Crystal record: Sr2PtPdPb4 (Amm2)

Sr2PtPdPb4 was modelled from Ba2PtPdSn4 (Amm2) by replacing Sn by Pb, then replacing Ba by Sr.

How was it computed?
We optimised the atoms and lattice with plane-wave r2SCAN in VASP, keeping the symmetry. For comparison we relaxed it with PBEsol (VASP) and the machine-learned potential PET-MAD-S 1.6.

Computing times, on virtual CPUs of a shared Intel Xeon server
Method | k-points | One run
r2SCAN (VASP) | 5×9×9 | not given
r2SCAN (GPAW) | 5×9×9 | 9.2 min on 8 CPUs
PBEsol (VASP) | 5×9×9 | not given
MS1 (VASP) | 5×9×9 | not given
PET-MAD-S 1.6 | n/a | under 1 s on 1 CPU
One run is the wall time to compute the 8-atom cell from scratch, at fixed geometry with those k-points, plus any analysis of its bands, orbitals and charges, which differs between methods.

The density of states is a broadened average over interpolated bands, and can be 20% or more from the value at the Fermi level itself.

Where are the atoms?
The crystal is orthorhombic (Amm2). Its primitive cell in POSCAR format:
Sr2PtPdPb4
1.0
7.9293 0 0
0 2.3032 5.8837
0 -2.3032 5.8837
Pd Pb Sr Pt
1 4 2 1
Direct
0 0.2633 0.2633
0.2019 0.7029 0.7029
0.7981 0.7029 0.7029
0.2972 0.4111 0.4111
0.7028 0.4111 0.4111
0 0.9885 0.9885
0.5 0.1281 0.1281
0.5 0.8541 0.8541

What is known of its stability?
At 0 K, PET-MAD-S 1.6 finds no imaginary vibration in a supercell of 64 atoms.

What does the calculation predict?
Property | Method and value
Formation energy (eV/atom) | r2SCAN gives −0.626, PBEsol gives −0.547, PET-MAD-S 1.6 gives −0.615
Volume per atom (Å³) | r2SCAN gives 26.86, PBEsol gives 26.04, PET-MAD-S 1.6 gives 27.10
Bulk modulus (GPa) | PET-MAD-S 1.6 gives 44
Density of states at E_F (states/eV per atom) | r2SCAN gives 0.36, PBEsol gives 0.39

It has no band gap in r2SCAN.